Relaxed structures from a DFT study of W on B's site in BN (F-43m)

They can include metastable forms and reference structures, such as a clean host or a free molecule. Learned potentials proposed many of the starting structures, and made any amorphous part.

A periodic cell (B63N64W, charge -2, atomic moments summing to 2.1 μB), relaxed in r2SCAN:
128
Lattice="-7.2194 0 7.2194 0 7.2194 7.2194 -7.2194 7.2194 0" pbc="T T T"
B -1.803 3.612 1.811
B -3.607 5.418 1.811
B -5.407 7.239 1.831
B -7.199 9.031 1.832
N -2.709 2.707 2.712
N -4.512 4.511 2.711
N -6.318 6.316 2.719
N -8.122 8.121 2.721
B -5.414 1.805 3.617
B -3.611 3.609 3.616
B -5.42 5.418 3.612
B -1.807 5.413 3.616
B -7.219 7.218 3.61
B -9.02 9.019 3.613
N -4.513 2.706 4.519
N -6.317 4.515 4.512
N -2.708 4.511 4.518
N -8.124 6.315 4.513
N -4.518 6.316 4.512
N -9.923 8.121 4.513
N -6.317 8.122 4.514
N -8.122 9.922 4.513
B -7.253 1.875 5.395
B -5.418 3.617 5.427
B -7.221 5.413 5.415
B -3.619 5.416 5.427
B -12.562 7.185 5.393
B -9.025 7.217 5.416
B -5.414 7.22 5.415
B -1.877 7.25 5.394
B -10.821 9.021 5.428
B -7.219 9.024 5.416
B -3.623 9.035 5.411
B -9.023 10.819 5.427
B -7.187 12.562 5.395
N -6.323 2.736 6.318
N -8.127 4.516 6.317
N -4.515 4.514 6.318
N -9.924 6.311 6.315
N -6.318 6.317 6.318
N -2.737 6.321 6.318
N -11.702 8.114 6.318
N -8.121 8.119 6.319
N -4.518 8.126 6.317
N -9.926 9.924 6.32
N -6.313 9.922 6.315
N -8.117 11.699 6.318
B -7.221 3.614 7.225
B -9.027 5.412 7.222
B -5.413 5.412 7.224
B -10.824 7.216 7.225
B -7.22 7.218 7.223
B -3.615 7.22 7.225
B -12.647 9.011 7.239
B -9.027 9.025 7.224
B -5.414 9.026 7.222
B -10.83 10.829 7.229
B -7.218 10.824 7.225
B -3.608 10.826 7.217
B -9.011 12.645 7.238
N -8.124 2.72 8.124
N -9.925 4.513 8.128
N -6.318 4.515 8.127
N -11.72 6.313 8.124
N -8.122 6.316 8.125
N -4.516 6.316 8.127
N -9.923 8.12 8.126
N -6.318 8.12 8.124
N -2.721 8.123 8.125
N -11.709 9.948 8.116
N -8.122 9.923 8.126
N -4.515 9.924 8.127
N -9.95 11.708 8.115
N -6.314 11.717 8.125
N -13.389 8.269 8.309
N -8.269 13.389 8.307
B -7.219 5.412 9.033
B -9.027 7.219 9.033
B -5.414 7.218 9.033
B -10.832 9.03 9.026
B -7.221 9.025 9.033
B -3.614 9.02 9.03
B -12.627 10.825 9.026
B -9.032 10.831 9.026
B -5.418 10.823 9.031
B -10.826 12.626 9.026
B -7.241 12.625 9.05
B -9.032 14.418 9.051
N -8.125 4.513 9.931
N -9.926 6.315 9.931
N -6.316 6.314 9.93
N -11.708 8.12 9.95
N -8.123 8.122 9.929
N -4.515 8.123 9.93
N -13.536 9.949 9.95
N -9.93 9.928 9.921
N -6.317 9.924 9.931
N -11.73 11.729 9.92
N -8.121 11.707 9.949
N -9.95 13.536 9.949
B -10.839 7.226 10.824
B -7.22 7.218 10.838
B -12.631 9.025 10.828
B -9.035 9.034 10.816
B -14.432 10.819 10.822
B -10.83 10.829 10.825
B -7.229 10.837 10.824
B -12.624 12.622 10.818
B -9.027 12.63 10.827
B -10.82 14.431 10.822
N -8.118 6.32 11.74
N -9.97 8.126 11.687
N -6.322 8.116 11.74
N -11.733 9.925 11.726
N -8.127 9.968 11.688
N -13.534 11.686 11.687
N -9.926 11.732 11.726
N -11.687 13.532 11.686
B -12.621 10.817 12.63
B -9.036 10.841 12.63
B -10.819 12.62 12.63
N -8.394 8.392 13.321
N -13.266 13.266 13.321
N -9.975 9.973 13.539
N -11.682 11.681 13.542
W -7.222 7.217 14.184
B -9.075 9.074 14.428
B -12.584 12.582 14.427

A periodic cell (B63N64W, charge -2, atomic moments summing to 3.8 μB), relaxed in r2SCAN:
128
Lattice="-7.2194 0 7.2194 0 7.2194 7.2194 -7.2194 7.2194 0" pbc="T T T"
W -7.219 7.218 0.013
N -2.708 2.706 2.705
N -4.513 4.511 2.704
N -6.317 6.316 2.725
N -8.122 8.121 2.725
B -3.611 3.609 3.609
B -5.418 5.416 3.614
B -7.22 7.218 3.613
B -9.021 9.02 3.614
N -4.512 2.706 4.51
N -6.317 4.511 4.511
N -2.708 4.511 4.51
N -8.125 6.314 4.513
N -4.514 6.315 4.511
N -9.927 8.122 4.51
N -6.315 8.123 4.512
N -8.123 9.925 4.511
B -5.418 3.612 5.419
B -7.221 5.412 5.412
B -3.614 5.417 5.418
B -9.027 7.218 5.412
B -5.413 7.22 5.412
B -10.826 9.02 5.419
B -7.219 9.025 5.412
B -9.022 10.825 5.418
N -6.317 2.726 6.315
N -8.124 4.514 6.313
N -4.513 4.512 6.313
N -9.924 6.314 6.313
N -6.318 6.316 6.315
N -2.727 6.315 6.315
N -11.713 8.121 6.315
N -8.122 8.12 6.315
N -4.516 8.123 6.313
N -9.927 9.925 6.313
N -6.316 9.922 6.313
N -8.122 11.711 6.315
B -7.22 3.612 7.22
B -9.027 5.411 7.218
B -5.412 5.411 7.22
B -10.827 7.218 7.22
B -7.22 7.218 7.219
B -3.613 7.218 7.22
B -9.028 9.026 7.219
B -5.413 9.026 7.218
B -12.604 9.053 7.24
B -10.829 10.828 7.224
B -7.22 10.825 7.22
B -9.055 12.603 7.24
N -8.121 2.725 8.119
N -9.927 4.511 8.121
N -6.315 4.515 8.122
N -11.713 6.317 8.12
N -8.122 6.316 8.119
N -4.516 6.313 8.122
N -9.924 8.123 8.122
N -6.318 8.121 8.119
N -2.727 8.12 8.119
N -8.125 9.922 8.122
N -4.513 9.926 8.121
N -11.696 9.961 8.12
N -9.963 11.695 8.12
N -6.318 11.712 8.119
N -13.315 8.343 8.34
N -8.344 13.313 8.341
B -9.021 3.613 9.022
B -10.825 5.417 9.021
B -7.219 5.41 9.026
B -9.028 7.219 9.027
B -5.412 7.218 9.026
B -10.825 9.029 9.032
B -7.22 9.027 9.027
B -3.614 9.02 9.021
B -12.628 10.833 9.033
B -9.031 10.823 9.033
B -5.419 10.824 9.021
B -10.834 12.626 9.033
B -12.609 7.239 9.051
B -14.419 9.049 9.051
B -7.24 12.607 9.051
B -9.05 14.418 9.051
N -8.124 4.512 9.924
N -9.927 6.314 9.924
N -6.315 6.313 9.92
N -8.125 8.123 9.92
N -4.513 8.123 9.924
N -9.928 9.926 9.925
N -6.316 9.925 9.924
N -11.732 11.73 9.926
N -11.697 8.119 9.961
N -13.539 9.96 9.961
N -8.121 11.696 9.961
N -9.962 13.537 9.96
B -9.022 5.417 10.825
B -10.829 7.226 10.83
B -7.22 7.218 10.825
B -12.627 9.031 10.834
B -9.031 9.03 10.824
B -5.418 9.02 10.825
B -14.432 10.828 10.829
B -10.829 10.828 10.83
B -7.228 10.828 10.829
B -12.628 12.627 10.825
B -9.032 12.626 10.834
B -10.829 14.43 10.829
N -8.122 6.316 11.71
N -9.962 8.12 11.695
N -6.318 8.121 11.71
N -11.731 9.927 11.731
N -8.121 9.96 11.695
N -13.538 11.695 11.695
N -9.928 11.73 11.731
N -11.697 13.537 11.695
B -9.052 7.241 12.606
B -10.834 9.03 12.629
B -7.243 9.05 12.606
B -12.628 10.824 12.629
B -9.031 10.832 12.629
B -14.416 12.606 12.606
B -10.825 12.627 12.629
B -12.607 14.415 12.606
N -8.34 8.339 13.314
N -13.319 13.317 13.314
N -9.962 9.96 13.537
N -11.697 11.696 13.536
B -9.048 9.046 14.416
B -10.829 10.828 14.429
B -12.611 12.61 14.416

A periodic cell (B63N64W, atomic moments summing to 1 μB), relaxed in r2SCAN:
128
Lattice="-7.2194 0 7.2194 0 7.2194 7.2194 -7.2194 7.2194 0" pbc="T T T"
B -3.613 1.806 1.811
B -5.414 3.606 1.81
B -1.807 3.611 1.811
B -3.607 5.412 1.811
B -7.24 5.39 1.852
B -9.047 7.198 1.851
B -5.392 7.239 1.851
B -7.199 9.045 1.851
N -2.708 2.707 2.711
N -4.513 4.511 2.71
N -6.318 6.317 2.717
N -8.121 8.12 2.717
B -5.411 1.808 3.615
B -7.223 3.62 3.603
B -3.61 3.609 3.616
B -9.027 5.412 3.614
B -5.416 5.415 3.617
B -1.809 5.409 3.616
B -10.819 7.215 3.603
B -7.22 7.218 3.615
B -3.62 7.222 3.604
B -9.023 9.022 3.617
B -5.413 9.025 3.614
B -7.217 10.818 3.603
N -4.513 2.706 4.518
N -6.317 4.514 4.514
N -2.707 4.511 4.518
N -8.123 6.315 4.514
N -4.516 6.316 4.514
N -9.925 8.121 4.514
N -6.317 8.122 4.513
N -8.122 9.923 4.514
B -7.253 1.888 5.365
B -9.034 3.628 5.408
B -5.414 3.616 5.421
B -10.811 5.405 5.407
B -7.22 5.416 5.417
B -3.617 5.413 5.421
B -12.551 7.185 5.365
B -9.023 7.218 5.417
B -5.417 7.219 5.417
B -1.89 7.251 5.365
B -10.823 9.024 5.421
B -7.22 9.021 5.417
B -3.63 9.033 5.407
B -9.025 10.821 5.421
B -5.406 10.81 5.407
B -7.186 12.55 5.366
N -6.324 2.716 6.322
N -8.125 4.514 6.317
N -4.515 4.514 6.318
N -9.925 6.313 6.317
N -6.318 6.317 6.319
N -2.718 6.322 6.321
N -11.722 8.115 6.321
N -8.121 8.12 6.319
N -4.515 8.124 6.317
N -9.925 9.923 6.317
N -6.315 9.923 6.317
N -8.116 11.72 6.321
B -7.221 3.613 7.224
B -9.024 5.414 7.223
B -5.416 5.415 7.223
B -10.825 7.217 7.224
B -7.22 7.218 7.223
B -3.615 7.219 7.224
B -9.024 9.022 7.223
B -5.416 9.023 7.223
B -10.829 10.828 7.226
B -7.219 10.824 7.225
B -3.61 10.828 7.218
B -12.609 9.048 7.257
B -9.049 12.608 7.257
N -8.124 2.707 8.119
N -9.927 4.511 8.125
N -6.319 4.513 8.124
N -11.73 6.313 8.12
N -8.122 6.316 8.124
N -4.515 6.317 8.124
N -9.925 8.119 8.124
N -6.318 8.121 8.124
N -2.71 8.123 8.12
N -8.121 9.923 8.124
N -4.513 9.925 8.125
N -11.704 9.953 8.123
N -9.955 11.703 8.123
N -6.315 11.73 8.119
N -13.397 8.259 8.29
N -8.261 13.396 8.29
B -7.221 5.414 9.028
B -9.024 7.217 9.028
B -5.416 7.22 9.028
B -10.824 9.027 9.027
B -7.219 9.023 9.028
B -12.63 10.834 9.027
B -9.029 10.822 9.027
B -10.836 12.628 9.028
N -8.124 4.512 9.929
N -9.926 6.314 9.93
N -6.317 6.315 9.931
N -11.709 8.121 9.947
N -8.122 8.121 9.931
N -4.513 8.122 9.929
N -13.537 9.947 9.946
N -9.93 9.928 9.922
N -6.316 9.925 9.93
N -11.731 11.729 9.922
N -8.123 11.709 9.946
N -9.949 13.535 9.946
B -7.22 7.218 10.838
B -9.035 9.034 10.813
B -10.83 10.828 10.826
B -12.625 12.623 10.814
N -8.117 6.321 11.748
N -9.973 8.128 11.688
N -6.323 8.116 11.748
N -11.734 9.925 11.725
N -8.129 9.971 11.688
N -13.531 11.685 11.688
N -9.926 11.732 11.726
N -11.687 13.529 11.688
N -8.35 8.348 13.33
N -13.313 13.311 13.334
N -9.968 9.966 13.533
N -11.691 11.69 13.534
W -7.217 7.216 14.267
B -9.094 9.092 14.419
B -12.566 12.565 14.418

A periodic cell (B63N64W, atomic moments summing to 2.5 μB), relaxed in r2SCAN:
128
Lattice="-7.2194 0 7.2194 0 7.2194 7.2194 -7.2194 7.2194 0" pbc="T T T"
B -1.807 3.617 1.809
B -3.604 5.413 1.809
N -2.708 2.707 2.708
N -4.512 4.511 2.709
N -6.32 6.319 2.712
N -8.12 8.118 2.712
B -5.413 1.804 3.612
B -7.221 3.613 3.607
B -3.61 3.609 3.612
B -9.027 5.41 3.619
B -5.414 5.414 3.615
B -1.807 5.413 3.612
B -10.825 7.216 3.607
B -7.22 7.218 3.616
B -3.615 7.221 3.607
B -9.025 9.023 3.615
B -5.413 9.027 3.619
B -7.219 10.824 3.607
N -4.513 2.706 4.514
N -6.316 4.513 4.512
N -2.707 4.512 4.514
N -8.123 6.316 4.513
N -4.513 6.316 4.513
N -9.926 8.121 4.513
N -6.317 8.121 4.513
N -8.123 9.924 4.512
B -9.034 3.622 5.411
B -5.414 3.615 5.413
B -10.816 5.403 5.412
B -7.22 5.415 5.415
B -3.614 5.414 5.413
B -9.024 7.218 5.415
B -5.416 7.218 5.415
B -10.826 9.023 5.413
B -7.22 9.022 5.415
B -3.624 9.034 5.412
B -9.026 10.822 5.413
B -5.406 10.815 5.412
N -6.323 2.714 6.317
N -8.124 4.514 6.316
N -4.513 4.513 6.315
N -9.925 6.315 6.316
N -6.319 6.317 6.317
N -2.71 6.324 6.318
N -11.729 8.113 6.318
N -8.121 8.12 6.317
N -4.515 8.122 6.316
N -9.926 9.923 6.315
N -6.316 9.922 6.316
N -8.117 11.723 6.317
B -7.224 3.617 7.224
B -3.61 3.609 7.22
B -9.025 5.414 7.223
B -5.416 5.415 7.221
B -10.823 7.214 7.224
B -7.22 7.218 7.221
B -3.616 7.223 7.224
B -9.024 9.022 7.221
B -5.414 9.023 7.223
B -12.586 9.075 7.241
B -7.215 10.82 7.224
B -3.61 10.828 7.219
B -9.073 12.581 7.241
N -8.125 2.72 8.122
N -9.927 4.513 8.125
N -6.317 4.514 8.122
N -11.722 6.315 8.121
N -8.122 6.317 8.122
N -4.515 6.316 8.122
N -9.925 8.121 8.122
N -6.318 8.12 8.122
N -2.717 8.122 8.121
N -8.123 9.923 8.123
N -4.513 9.924 8.125
N -11.701 9.956 8.123
N -9.958 11.7 8.123
N -6.315 11.716 8.122
N -13.365 8.304 8.29
N -8.293 13.352 8.29
B -5.412 3.619 9.029
B -7.222 5.415 9.026
B -3.62 5.41 9.029
B -9.025 7.217 9.026
B -5.415 7.22 9.026
B -10.819 9.027 9.029
B -7.218 9.022 9.026
B -3.616 9.023 9.028
B -9.027 10.818 9.029
B -5.413 10.82 9.028
B -12.596 7.233 9.061
B -14.428 9.067 9.062
B -7.231 12.589 9.062
B -9.063 14.423 9.061
N -8.124 4.515 9.929
N -9.925 6.315 9.928
N -6.317 6.316 9.926
N -8.123 8.121 9.926
N -4.515 8.121 9.929
N -9.928 9.927 9.924
N -6.316 9.922 9.929
N -11.731 11.73 9.924
N -11.706 8.122 9.951
N -13.537 9.953 9.953
N -8.122 11.703 9.954
N -9.953 13.534 9.952
B -5.408 5.406 10.816
B -7.22 7.218 10.829
B -9.031 9.031 10.816
B -10.83 10.828 10.829
N -8.119 6.321 11.736
N -9.964 8.128 11.694
N -6.321 8.116 11.736
N -11.732 9.925 11.728
N -8.128 9.963 11.692
N -13.531 11.693 11.692
N -9.927 11.731 11.728
N -11.696 13.528 11.694
B -9.085 7.252 12.58
B -7.249 9.089 12.579
B -14.41 12.567 12.58
B -12.574 14.405 12.581
N -8.333 8.343 13.344
N -13.327 13.314 13.345
N -9.966 9.964 13.536
N -11.694 11.692 13.536
W -7.221 7.219 14.383
B -9.074 9.077 14.429
B -12.586 12.58 14.43

A periodic cell (B63N64W, charge +2, atomic moments summing to 1 μB), relaxed in r2SCAN:
128
Lattice="-7.2194 0 7.2194 0 7.2194 7.2194 -7.2194 7.2194 0" pbc="T T T"
B -1.868 1.863 0.007
B -3.61 3.609 0.006
B -5.353 5.354 0.007
W -7.22 7.219 0.024
B -3.62 1.813 1.812
B -5.408 3.601 1.812
B -1.813 3.616 1.812
B -3.6 5.405 1.812
B -7.221 5.343 1.881
B -9.102 7.219 1.883
B -5.338 7.218 1.883
B -7.219 9.094 1.881
N -2.709 2.707 2.706
N -4.512 4.51 2.706
N -6.317 6.315 2.714
N -8.123 8.122 2.714
B -3.612 0.004 3.611
B -5.406 1.814 3.594
B -1.814 1.814 3.623
B -7.215 3.607 3.611
B -3.61 3.609 3.61
B -0.005 3.61 3.611
B -9.03 5.41 3.631
B -5.406 5.404 3.623
B -1.814 5.404 3.594
B -7.22 7.218 3.629
B -3.608 7.213 3.611
B -5.41 9.027 3.631
N -4.511 2.708 4.508
N -6.315 4.509 4.512
N -2.709 4.509 4.508
N -8.123 6.316 4.515
N -4.512 6.312 4.511
N -9.928 8.125 4.511
N -6.317 8.121 4.515
N -8.125 9.928 4.512
B -1.873 7.21 5.336
B -3.6 1.813 5.407
B -9.025 3.622 5.411
B -5.407 3.616 5.408
B -1.814 3.601 5.408
B -10.815 5.414 5.411
B -7.216 5.415 5.419
B -3.62 5.404 5.407
B -9.023 7.223 5.418
B -5.417 7.214 5.418
B -7.224 9.022 5.418
B -3.625 9.023 5.41
B -5.415 10.815 5.411
N -6.319 2.704 6.315
N -8.122 4.51 6.315
N -4.513 4.509 6.313
N -9.926 6.317 6.315
N -6.317 6.315 6.316
N -2.711 6.315 6.313
N -11.729 8.122 6.313
N -8.122 8.122 6.316
N -4.514 8.12 6.315
N -9.927 9.928 6.313
N -6.318 9.927 6.315
N -8.121 11.733 6.315
B -5.348 1.868 7.215
B -7.218 3.62 7.218
B -3.61 3.609 7.216
B -1.872 5.35 7.215
B -9.022 5.415 7.221
B -5.417 5.414 7.216
B -10.815 7.22 7.218
B -7.22 7.218 7.219
B -3.625 7.217 7.218
B -9.023 9.022 7.216
B -5.418 9.022 7.221
B -7.222 10.817 7.218
N -8.118 2.702 8.118
N -9.927 4.509 8.121
N -6.317 4.51 8.119
N -11.73 6.318 8.12
N -8.122 6.315 8.118
N -4.514 6.316 8.119
N -9.926 8.121 8.119
N -6.317 8.121 8.118
N -2.71 8.119 8.12
N -11.708 9.949 8.125
N -8.123 9.926 8.119
N -4.513 9.928 8.12
N -9.952 11.707 8.124
N -6.322 11.735 8.118
N -13.365 8.276 8.302
N -8.294 13.38 8.302
B -5.412 3.625 9.029
B -7.223 5.414 9.019
B -3.628 5.411 9.03
B -9.023 7.215 9.019
B -5.417 7.222 9.019
B -10.812 9.026 9.03
B -7.217 9.022 9.019
B -9.028 10.812 9.029
N -8.125 4.508 9.921
N -9.929 6.312 9.921
N -6.317 6.315 9.919
N -8.123 8.121 9.919
N -4.511 8.125 9.921
N -9.927 9.926 9.925
N -6.315 9.929 9.921
N -11.732 11.73 9.925
N -11.701 8.123 9.958
N -13.534 9.952 9.956
N -8.125 11.704 9.956
N -9.958 13.533 9.958
B -5.412 5.412 10.811
B -7.22 7.218 10.806
B -9.028 9.025 10.811
B -10.829 10.828 10.831
N -8.127 6.311 11.712
N -9.952 8.121 11.702
N -6.313 8.126 11.712
N -11.731 9.927 11.734
N -8.124 9.948 11.704
N -13.536 11.708 11.704
N -9.928 11.729 11.734
N -11.707 13.535 11.702
B -7.227 5.35 12.558
B -5.347 7.227 12.555
B -7.213 9.086 12.558
N -8.261 8.245 13.35
N -13.398 13.411 13.35
N -9.944 9.941 13.532
N -11.715 11.715 13.532

A periodic cell (B139N140W, charge +3), relaxed in r2SCAN:
280
Lattice="0 -10.829 -7.2194 10.829 7.2194 0 7.2194 0 10.829" pbc="T T T"
W 10.829 -3.609 -7.215
N 2.736 -8.093 -6.316
N 1.047 -9.782 -6.173
N 9.782 -4.654 -6.175
B 3.634 -9.018 -5.407
B 1.812 -7.195 -5.408
B 5.415 -7.219 -5.414
B 7.195 -5.42 -5.407
B 8.935 -3.578 -5.326
B 10.799 -1.716 -5.325
N 2.736 -9.927 -4.483
N 0.902 -8.093 -4.483
N 4.516 -8.121 -4.51
N 2.709 -6.313 -4.511
N 6.314 -6.317 -4.51
N 4.512 -4.509 -4.511
N 8.094 -4.511 -4.484
N 6.311 -2.703 -4.507
N 9.92 -2.7 -4.502
B 1.81 -9.017 -3.585
B 3.612 -7.217 -3.607
B 7.219 -7.221 -3.608
B 1.805 -5.414 -3.609
B 5.41 -5.413 -3.607
B 9.018 -5.419 -3.586
B 3.611 -3.61 -3.611
B 7.194 -3.6 -3.584
B 10.827 -3.609 -3.585
B 9.004 -1.785 -3.582
B 10.82 0.024 -3.584
N 2.708 -8.12 -2.703
N 6.32 -8.121 -2.707
N 4.512 -6.317 -2.707
N 8.122 -6.316 -2.704
N 2.709 -4.515 -2.707
N 6.31 -4.509 -2.7
N 9.926 -4.51 -2.706
N 4.514 -2.707 -2.706
N 8.116 -2.702 -2.7
N 11.729 -2.706 -2.707
N 6.314 -0.9 -2.704
N 9.921 -0.896 -2.7
N 8.117 0.903 -2.706
N 11.73 0.91 -2.699
B 3.61 -9.024 -1.804
B 5.416 -7.217 -1.809
B 3.612 -5.419 -1.803
B 7.219 -5.408 -1.803
B 10.831 -5.416 -1.8
B 1.811 -3.634 -1.809
B 5.416 -3.61 -1.798
B 9.021 -3.604 -1.796
B 12.63 -3.613 -1.802
B 3.633 -1.811 -1.809
B 7.215 -1.799 -1.795
B 10.824 -1.801 -1.796
B 5.42 0.002 -1.806
B 9.016 0.003 -1.796
B 12.632 0.002 -1.797
B 7.213 1.799 -1.808
B 10.824 1.802 -1.8
N 1.044 -1.044 -1.043
N 4.512 -8.12 -0.905
N 8.126 -8.117 -0.908
N 2.708 -6.317 -0.899
N 6.32 -6.311 -0.909
N 9.929 -6.314 -0.905
N 4.519 -4.519 -0.899
N 8.123 -4.508 -0.903
N 11.73 -4.512 -0.905
N 2.735 -2.735 -0.901
N 6.317 -2.705 -0.898
N 9.926 -2.705 -0.902
N 13.528 -2.708 -0.91
N 4.513 -0.903 -0.9
N 8.119 -0.9 -0.898
N 11.729 -0.901 -0.902
N 6.314 0.901 -0.902
N 9.923 0.904 -0.9
N 8.114 2.701 -0.905
N 11.731 2.707 -0.899
N 9.92 4.502 -0.908
B 5.41 -9.018 -0.023
B 3.608 -7.218 0.001
B 7.229 -7.195 -0.024
B 5.421 -5.413 0.001
B 9.03 -5.405 -0.004
B 12.628 -5.418 -0.006
B 3.634 -3.634 0.01
B 7.222 -3.607 0.003
B 10.827 -3.607 0
B 14.415 -3.617 -0.024
B 1.894 -1.894 0.032
B 5.423 -1.808 0.006
B 9.022 -1.804 0.004
B 12.626 -1.804 -0.001
B 3.634 -0.002 0.001
B 7.219 -0.002 0.003
B 10.825 -0.001 0.003
B 5.417 1.801 -0.003
B 9.019 1.796 0.001
B 12.635 1.797 0.006
B 7.195 3.585 -0.007
B 10.828 3.585 0.003
B 8.936 5.327 -0.029
N 6.318 -8.094 0.875
N 4.513 -6.315 0.903
N 8.127 -6.31 0.897
N 11.732 -6.315 0.898
N 2.712 -4.518 0.907
N 6.321 -4.513 0.905
N 9.929 -4.509 0.9
N 13.53 -4.515 0.895
N 4.519 -2.713 0.908
N 8.122 -2.707 0.903
N 11.73 -2.707 0.901
N 15.314 -2.707 0.874
N 2.717 -0.909 0.911
N 6.317 -0.903 0.905
N 9.926 -0.902 0.903
N 13.532 -0.901 0.901
N 4.512 0.9 0.904
N 8.12 0.901 0.903
N 11.73 0.903 0.904
N 6.309 2.699 0.902
N 9.925 2.706 0.904
N 8.093 4.484 0.903
N 11.738 4.503 0.91
B 7.251 -8.936 1.717
B 16.156 -3.64 1.717
B 5.41 -7.196 1.799
B 9.045 -7.192 1.784
B 7.225 -5.406 1.802
B 10.833 -5.406 1.797
B 5.424 -3.614 1.811
B 9.025 -3.606 1.803
B 12.626 -3.609 1.8
B 3.637 -1.826 1.826
B 7.223 -1.807 1.806
B 10.826 -1.804 1.805
B 14.414 -1.798 1.798
B 5.423 -0.006 1.809
B 9.024 -0.003 1.806
B 12.627 0.001 1.806
B 7.218 1.797 1.806
B 10.829 1.796 1.81
B 14.441 1.803 1.811
B 9.016 3.585 1.813
B 12.652 3.583 1.825
B 1.893 -0.03 1.894
B 10.858 5.327 1.894
N 6.178 -9.788 2.567
N 8.13 -8.111 2.701
N 6.319 -6.316 2.708
N 9.933 -6.31 2.703
N 4.515 -4.515 2.711
N 8.124 -4.512 2.707
N 11.733 -4.51 2.704
N 15.33 -4.518 2.7
N 6.321 -2.71 2.71
N 9.927 -2.707 2.707
N 13.535 -2.706 2.706
N 4.519 -0.908 2.714
N 8.122 -0.903 2.708
N 11.731 -0.902 2.707
N 15.315 -0.876 2.707
N 6.317 0.9 2.709
N 9.926 0.901 2.708
N 13.53 0.907 2.709
N 8.12 2.703 2.709
N 11.733 2.703 2.713
N 9.926 4.485 2.735
N 13.542 4.506 2.714
N 11.737 6.312 2.717
B 9.114 -8.936 3.58
B 7.22 -7.195 3.608
B 10.853 -7.194 3.601
B 5.413 -5.41 3.612
B 9.028 -5.406 3.605
B 12.631 -5.41 3.605
B 7.222 -3.61 3.608
B 10.828 -3.607 3.606
B 14.414 -3.607 3.609
B 5.423 -1.813 3.614
B 9.025 -1.805 3.607
B 12.625 -1.8 3.61
B 16.156 -1.717 3.64
B 3.635 -0.009 3.634
B 7.223 -0.004 3.609
B 10.829 0 3.61
B 14.415 0.023 3.617
B 5.422 1.803 3.612
B 9.026 1.798 3.611
B 12.633 1.803 3.616
B 10.835 3.586 3.634
B 14.446 3.601 3.618
B 12.651 5.395 3.635
N 8.123 -6.317 4.51
N 11.739 -6.309 4.511
N 6.317 -4.515 4.511
N 9.928 -4.512 4.51
N 13.536 -4.509 4.512
N 4.513 -2.712 4.513
N 8.122 -2.709 4.511
N 11.732 -2.706 4.511
N 15.331 -2.7 4.519
N 6.319 -0.906 4.514
N 9.927 -0.903 4.511
N 13.532 -0.897 4.514
N 17.14 -0.893 4.518
N 4.52 0.901 4.52
N 8.123 0.901 4.513
N 11.732 0.903 4.513
N 15.336 0.907 4.516
N 9.928 2.701 4.518
N 13.536 2.706 4.515
N 11.735 4.508 4.517
N 13.54 6.312 4.517
B 7.216 -5.412 5.411
B 10.831 -5.407 5.413
B 5.411 -3.617 5.409
B 9.025 -3.611 5.407
B 12.626 -3.605 5.416
B 7.22 -1.81 5.406
B 10.831 -1.804 5.408
B 14.412 -1.785 5.433
B 5.419 -0.006 5.412
B 9.029 0 5.406
B 12.632 0.006 5.414
B 16.224 0.025 5.433
B 7.225 1.806 5.407
B 10.835 1.804 5.413
B 14.434 1.809 5.418
B 9.03 3.612 5.413
B 12.637 3.605 5.419
B 14.439 5.404 5.414
N 8.121 -4.52 6.309
N 6.314 -2.715 6.311
N 9.928 -2.709 6.312
N 8.123 -0.904 6.316
N 11.737 -0.901 6.311
N 15.334 -0.896 6.323
N 6.32 0.902 6.317
N 9.932 0.904 6.313
N 13.535 0.904 6.318
N 17.141 0.907 6.321
N 11.734 2.708 6.316
N 15.338 2.706 6.317
N 13.536 4.509 6.316
N 15.338 6.311 6.312
B 7.213 -3.634 7.196
B 9.032 -1.813 7.195
B 12.632 -1.799 7.222
B 7.222 -0.001 7.195
B 10.853 0.006 7.196
B 14.43 0.007 7.227
B 9.045 1.823 7.193
B 12.638 1.808 7.215
B 16.233 1.804 7.22
B 10.837 3.617 7.211
B 14.431 3.602 7.213
B 16.226 5.394 7.194
N 8.122 -2.736 8.095
N 6.311 -0.91 8.112
N 9.954 -0.904 8.095
N 8.129 0.909 8.112
N 11.736 0.906 8.117
N 9.933 2.713 8.116
N 13.535 2.707 8.119
N 17.141 2.702 8.119
N 15.335 4.506 8.117
B 7.19 -1.893 8.937
B 9.113 0.03 8.937
B 10.854 1.822 9.005
B 12.633 3.61 9.014
B 16.223 3.584 9.007
B 14.413 5.397 9.004
N 9.937 0.908 9.921
N 11.736 2.711 9.922
N 13.531 4.509 9.922
